Computed properties of YFeGa5 (P4/mmm)

YFeGa5 was derived from UFeGa5 (P4/mmm) by replacing U by Y.

PBEsol: plane-wave DFT (our DFT code), gave the structure
HSE06: hybrid DFT (our DFT code), at the PBEsol geometry
PET-OMat-S: machine-learned potential, relaxed for itself
HSE03: hybrid DFT (our DFT code), at the PBEsol geometry

Computing times, on virtual CPUs of a shared AMD EPYC server
Method | k-points | One run
PBEsol (our DFT code) | 9×9×6 | 42 s on 1 CPU
r2SCAN (VASP) | 9×9×6 | not given
HSE06 (our DFT code) | 7×7×5 | 2.5 min on 6 CPUs
HSE03 (our DFT code) | 7×7×5 | 4.6 min on 6 CPUs
PET-OMat-S | n/a | under 1 s on 1 CPU
PBEsol+DMFT (w2dynamics) | 10×10×6 | not given
One run is the wall time to compute the 7-atom cell from scratch, at fixed geometry with those k-points, plus any analysis of its bands, orbitals and charges, which differs between methods. DMFT's k-points and times are for primitive cells, which can have fewer atoms, and one run covers its bands and all the iterations of its loop.

The properties listed below are for a state with no moment on Fe. Bulk YFeGa5 was computed without spin, since parallel spins gain little or nothing in it. At its relaxed geometry under PBEsol, an antiparallel start keeps its moments and ends about 10 meV per magnetic atom lower, which may be the k-mesh's error, so whether it is magnetic is left open. HSE06 tends to make a metal's bands too wide and its moments too large, so a GGA is often nearer to measurement. HSE03 tends to make a metal's bands too wide and its moments too large, so a GGA is often nearer to measurement. HSE03 is the screened hybrid HSE with about the range that was first printed for it, which is shorter than HSE06's. The density of states is a broadened average over interpolated bands, and can be 20% or more from the value at the Fermi level itself.

The crystal is tetragonal (P4/mmm). Its primitive cell in POSCAR format:
YFeGa5
1.0
2.9424 0 2.9424
-2.9424 0 2.9424
0 -6.7661 0
Fe Ga Y
1 5 1
Direct
0 0 0.5
0.5 0.5 0
0.5 0 0.3123
0 0.5 0.3123
0.5 0 0.6877
0 0.5 0.6877
0 0 0

Property | Method and value
Formation energy (eV/atom) | PBEsol gives −0.454, PET-OMat-S gives −0.397
Volume per atom (Å³) | PBEsol gives 16.74, PET-OMat-S gives 17.57
Bulk modulus (GPa) | PET-OMat-S gives 84
Density of states at E_F (states/eV per atom) | PBEsol gives 0.43, HSE06 gives 0.30, HSE03 gives 0.33
Highest phonon at Γ (cm⁻¹) | PBEsol gives 276, PET-OMat-S gives 261

It has no band gap in PBEsol, and the states at the Fermi level are mainly Fe d and Ga p. It has none in HSE06 or HSE03 either. Dynamical mean-field theory (PBEsol+DMFT in w2dynamics; U = 6.6 eV and J = 0.82 eV on Fe d) describes the paramagnet at 600 K. Such results depend on U and J. The paramagnet is a Fermi liquid. It has a mass enhancement of 1.3 and no large unscreened d moment.

At 0 K, PBEsol finds no imaginary vibration at the zone centre.